Crystal record: MgPb2Sn3S6 (P4/mmm)

This crystal was built from MgPb2Cd3Te6 (P4/mmm; itself made from PbCdTe2 by substitution) by replacing Te by S, then replacing Cd by Sn.

The geometry is from PBE (GPAW, 550 eV cutoff) under symmetry constraints. Values from the machine-learned potential PET-OMAD-S and PBEsol (VASP) follow a separate relaxation.

Computing times, on virtual CPUs of a shared server
Method | k-points | One run
PBE (GPAW) | 8×8×2 | 1.7 min on 8 CPUs
PBEsol (VASP) | 8×8×2 | not given
PET-OMAD-S | n/a | under 1 s on 1 CPU
One run is the wall time to compute the 12-atom cell from scratch, at fixed geometry with those k-points, plus any analysis of its bands, orbitals and charges, which differs between methods.

A machine-learned potential finds that this structure, once disturbed, distorts and gains at least 12 meV per atom. The formation energy's elemental references include the S8 molecule.

data_MgPb2Sn3S6
_symmetry_space_group_name_H-M 'P4/mmm'
_symmetry_Int_Tables_number 123
_cell_length_a 4.134
_cell_length_b 4.134
_cell_length_c 17.403
_cell_angle_alpha 90
_cell_angle_beta 90
_cell_angle_gamma 90
loop_
_atom_site_label
_atom_site_fract_x
_atom_site_fract_y
_atom_site_fract_z
Mg1 0.5 0.5 0
Sn1 0 0 0.1551
Sn2 0 0 0.5
S1 0 0 0
S2 0.5 0.5 0.1456
S3 0 0 0.3339
S4 0.5 0.5 0.5
Pb1 0.5 0.5 0.3305

Mg has 6 S at 2.53 to 2.92 Å; Sn has 6 S at 2.70 to 3.11 Å; Pb has 6 S at 2.92 to 3.22 Å.

Property | Method and value
Formation energy (eV/atom) | PBE gives −0.594, PET-OMAD-S gives −0.633, PBEsol gives −0.638
Volume per atom (Å³) | PBE gives 24.78, PET-OMAD-S gives 23.52, PBEsol gives 23.52

It has no band gap in PBE. Local-orbital vdW-DF-C09 in the program SIESTA disagrees on the formation energy, giving −0.838 eV/atom.

At 0 K, PET-OMAD-S finds it unstable against strain.